Relaxed structures: SrCaCu2Se4

Biaxial strain was applied to SrCaCu2Se4 in the (100) plane. Positive strain is tensile. Indices refer to the conventional cell of the ordered crystal (P4/mmm). The atoms and the rest of the lattice relaxed, so that the only stress is the imposed one.

SrCaCu2Se4 (P4/mmm), -0.75% biaxial strain in the (100) plane, relaxed in PBE (GPAW):
{"group": "Pmmm", "cell": {"a": 4.86, "b": 4.917, "c": 8.1}, "sites": [["Ca", "1h", 0.5, 0.5, 0.5], ["Cu", "2q", 0, 0, 0.2971], ["Se", "2r", 0, 0.5, 0.2616], ["Se", "2s", 0.5, 0, 0.2603], ["Sr", "1f", 0.5, 0.5, 0]]}

SrCaCu2Se4 (P4/mmm), -1.5% biaxial strain in the (100) plane, relaxed in PBE (GPAW):
{"group": "Pmmm", "cell": {"a": 4.824, "b": 4.939, "c": 8.039}, "sites": [["Ca", "1h", 0.5, 0.5, 0.5], ["Cu", "2q", 0, 0, 0.3018], ["Se", "2r", 0, 0.5, 0.2624], ["Se", "2s", 0.5, 0, 0.2597], ["Sr", "1f", 0.5, 0.5, 0]]}

SrCaCu2Se4 (P4/mmm), -2.25% biaxial strain in the (100) plane, relaxed in PBE (GPAW):
{"group": "Pmmm", "cell": {"a": 4.787, "b": 4.964, "c": 7.978}, "sites": [["Ca", "1h", 0.5, 0.5, 0.5], ["Cu", "2q", 0, 0, 0.3056], ["Se", "2r", 0, 0.5, 0.263], ["Se", "2s", 0.5, 0, 0.2587], ["Sr", "1f", 0.5, 0.5, 0]]}

SrCaCu2Se4 (P4/mmm), -2.25% biaxial strain in the (100) plane, other dimensions held, relaxed in PBE (GPAW):
{"group": "Pmmm", "cell": {"a": 4.787, "b": 4.897, "c": 7.978}, "sites": [["Ca", "1h", 0.5, 0.5, 0.5], ["Cu", "2q", 0, 0, 0.3087], ["Se", "2r", 0, 0.5, 0.2625], ["Se", "2s", 0.5, 0, 0.2597], ["Sr", "1f", 0.5, 0.5, 0]]}
